Relaxed structures: Cu2O

In Cu2O, one Cu atom in 32 was replaced by Mn or Pd. All runs used one cell of 48 atoms, in which the atoms and the lattice relaxed.

Mn substituting for Cu in Cu2O (Pn-3m), 1 in 32, spin-polarized, relaxed in PBE:
{"group": "R-3m", "cell": {"a": 12.235, "c": 14.811}, "sites": [["Cu", "3b", 0, 0, 0.5], ["Cu", "9d", 0, 0.5, 0.5], ["Cu", "9e", 0, 0.5, 0], ["Cu", "18f", 0, 0.2498, 0], ["Cu", "18g", 0, 0.2488, 0.5], ["Cu", "18h", 0.083, 0.1659, 0.6674], ["Cu", "18h", 0.0843, 0.1686, 0.1655], ["Mn", "3a", 0, 0, 0], ["O", "6c", 0, 0, 0.1284], ["O", "6c", 0, 0, 0.3741], ["O", "18h", 0.0011, 0.5006, 0.3745], ["O", "18h", 0.0011, 0.5006, 0.1256]]}

Pd substituting for Cu in Cu2O (Pn-3m), 1 in 32, relaxed in PBE:
{"group": "R-3m", "cell": {"a": 12.109, "c": 15.101}, "sites": [["Cu", "3b", 0, 0, 0.5], ["Cu", "9d", 0, 0.5, 0.5], ["Cu", "9e", 0, 0.5, 0], ["Cu", "18f", 0, 0.2413, 0], ["Cu", "18g", 0, 0.2479, 0.5], ["Cu", "18h", 0.0836, 0.1671, 0.6668], ["Cu", "18h", 0.0838, 0.1677, 0.1725], ["O", "6c", 0, 0, 0.1361], ["O", "6c", 0, 0, 0.3763], ["O", "18h", 0.0007, 0.5003, 0.6233], ["O", "18h", 0.0028, 0.5014, 0.123], ["Pd", "3a", 0, 0, 0]]}
